Relaxed structures: GaAs

A uniaxial stress strained GaAs along [110]. Positive strain is tensile. The atoms and the rest of the lattice relaxed, so that the only stress is the imposed one.

GaAs (F-43m), -0.5% uniaxial strain along [110], relaxed in PBEsol (Quantum ESPRESSO):
{"group": "Imm2", "cell": {"a": 3.985, "b": 4.005, "c": 5.676}, "sites": [["As", "2b", 0, 0.5, 0.7504], ["Ga", "2a", 0, 0, 0.9996]]}

GaAs (F-43m), -0.5% uniaxial strain along [110], relaxed in PBE (VASP):
{"group": "Imm2", "cell": {"a": 4.044, "b": 4.065, "c": 5.759}, "sites": [["As", "2b", 0, 0.5, 0.7503], ["Ga", "2a", 0, 0, 0.9997]]}

GaAs (F-43m), -0.5% uniaxial strain along [110], relaxed in r2SCAN (VASP):
{"group": "Imm2", "cell": {"a": 3.986, "b": 4.007, "c": 5.678}, "sites": [["As", "2b", 0, 0.5, 0.7504], ["Ga", "2a", 0, 0, 0.9996]]}

GaAs (F-43m), -0.5% uniaxial strain along [110], relaxed in WC (SIESTA):
{"group": "Imm2", "cell": {"a": 4.014, "b": 4.035, "c": 5.718}, "sites": [["As", "2b", 0, 0.5, 0.7504], ["Ga", "2a", 0, 0, 0.9996]]}

GaAs (F-43m), -1% uniaxial strain along [110], relaxed in PBEsol (Quantum ESPRESSO):
{"group": "Imm2", "cell": {"a": 3.965, "b": 4.005, "c": 5.687}, "sites": [["As", "2b", 0, 0.5, 0.2493], ["Ga", "2a", 0, 0, 0.0007]]}

GaAs (F-43m), -1% uniaxial strain along [110], relaxed in PBE (VASP):
{"group": "Imm2", "cell": {"a": 4.024, "b": 4.065, "c": 5.771}, "sites": [["As", "2b", 0, 0.5, 0.7507], ["Ga", "2a", 0, 0, 0.9993]]}

GaAs (F-43m), -1% uniaxial strain along [110], relaxed in r2SCAN (VASP):
{"group": "Imm2", "cell": {"a": 3.966, "b": 4.007, "c": 5.69}, "sites": [["As", "2b", 0, 0.5, 0.7507], ["Ga", "2a", 0, 0, 0.9993]]}

GaAs (F-43m), -1% uniaxial strain along [110], relaxed in WC (SIESTA):
{"group": "Imm2", "cell": {"a": 3.994, "b": 4.036, "c": 5.73}, "sites": [["As", "2b", 0, 0.5, 0.2493], ["Ga", "2a", 0, 0, 0.0007]]}

GaAs (F-43m), -1.5% uniaxial strain along [110], relaxed in PBEsol (Quantum ESPRESSO):
{"group": "Imm2", "cell": {"a": 3.945, "b": 4.005, "c": 5.699}, "sites": [["As", "2b", 0, 0.5, 0.2489], ["Ga", "2a", 0, 0, 0.0011]]}

GaAs (F-43m), -1.5% uniaxial strain along [110], relaxed in PBE (VASP):
{"group": "Imm2", "cell": {"a": 4.003, "b": 4.066, "c": 5.782}, "sites": [["As", "2b", 0, 0.5, 0.751], ["Ga", "2a", 0, 0, 0.999]]}

GaAs (F-43m), -1.5% uniaxial strain along [110], relaxed in r2SCAN (VASP):
{"group": "Imm2", "cell": {"a": 3.946, "b": 4.008, "c": 5.702}, "sites": [["As", "2b", 0, 0.5, 0.7511], ["Ga", "2a", 0, 0, 0.9989]]}

GaAs (F-43m), -1.5% uniaxial strain along [110], relaxed in WC (SIESTA):
{"group": "Imm2", "cell": {"a": 3.974, "b": 4.037, "c": 5.743}, "sites": [["As", "2b", 0, 0.5, 0.7511], ["Ga", "2a", 0, 0, 0.9989]]}

GaAs (F-43m), -1.5% uniaxial strain along [110], other dimensions held, relaxed in PBEsol (Quantum ESPRESSO):
{"group": "Imm2", "cell": {"a": 3.945, "b": 4.005, "c": 5.664}, "sites": [["As", "2b", 0, 0.5, 0.7511], ["Ga", "2a", 0, 0, 0.9989]]}

GaAs (F-43m), -1.5% uniaxial strain along [110], other dimensions held, relaxed in PBE (VASP):
{"group": "Imm2", "cell": {"a": 4.003, "b": 4.064, "c": 5.748}, "sites": [["As", "2b", 0, 0.5, 0.751], ["Ga", "2a", 0, 0, 0.999]]}

GaAs (F-43m), -1.5% uniaxial strain along [110], other dimensions held, relaxed in r2SCAN (VASP):
{"group": "Imm2", "cell": {"a": 3.946, "b": 4.006, "c": 5.666}, "sites": [["As", "2b", 0, 0.5, 0.7511], ["Ga", "2a", 0, 0, 0.9989]]}

GaAs (F-43m), -1.5% uniaxial strain along [110], other dimensions held, relaxed in WC (SIESTA):
{"group": "Imm2", "cell": {"a": 3.974, "b": 4.035, "c": 5.706}, "sites": [["As", "2b", 0, 0.5, 0.7511], ["Ga", "2a", 0, 0, 0.9989]]}
